Relaxed structures: WSeTe

In WSeTe, one Se atom in 8 was replaced by I or Bi. All runs used one cell of 24 atoms, in which the atoms and the lattice relaxed.

I substituting for Se in WSeTe (P-6m2), 1 in 8, relaxed in PBE+D3(BJ) (GPAW):
{"group": "P3m1", "cell": {"a": 6.795, "c": 13.355}, "sites": [["I", "1a", 0, 0, 0.6376], ["Se", "1a", 0, 0, 0.3791], ["Se", "3d", 0.5005, 0.001, 0.3717], ["Se", "3d", 0.5007, 0.0013, 0.6208], ["Te", "1c", "2/3", "1/3", 0.142], ["Te", "1c", "2/3", "1/3", 0.8611], ["Te", "3d", 0.1665, 0.333, 0.1411], ["Te", "3d", 0.1676, 0.3352, 0.8627], ["W", "1a", 0, 0, 0.0013], ["W", "1c", "2/3", "1/3", 0.4968], ["W", "3d", 0.1741, 0.3482, 0.4958], ["W", "3d", 0.501, 0.0019, 0.0019]]}

Bi substituting for Se in WSeTe (P-6m2), 1 in 8, relaxed in PBE+D3(BJ) (GPAW):
{"group": "P3m1", "cell": {"a": 6.797, "c": 13.28}, "sites": [["Bi", "1a", 0, 0, 0.6474], ["Se", "1a", 0, 0, 0.3752], ["Se", "3d", 0.0006, 0.5003, 0.6187], ["Se", "3d", 0.5011, 0.0022, 0.3714], ["Te", "1c", "2/3", "1/3", 0.1447], ["Te", "1c", "2/3", "1/3", 0.8595], ["Te", "3d", 0.1665, 0.333, 0.1421], ["Te", "3d", 0.1678, 0.3357, 0.8628], ["W", "1a", 0, 0, 0.0013], ["W", "1c", "2/3", "1/3", 0.4962], ["W", "3d", 0.1687, 0.3374, 0.4944], ["W", "3d", 0.5022, 0.0044, 0.0026]]}
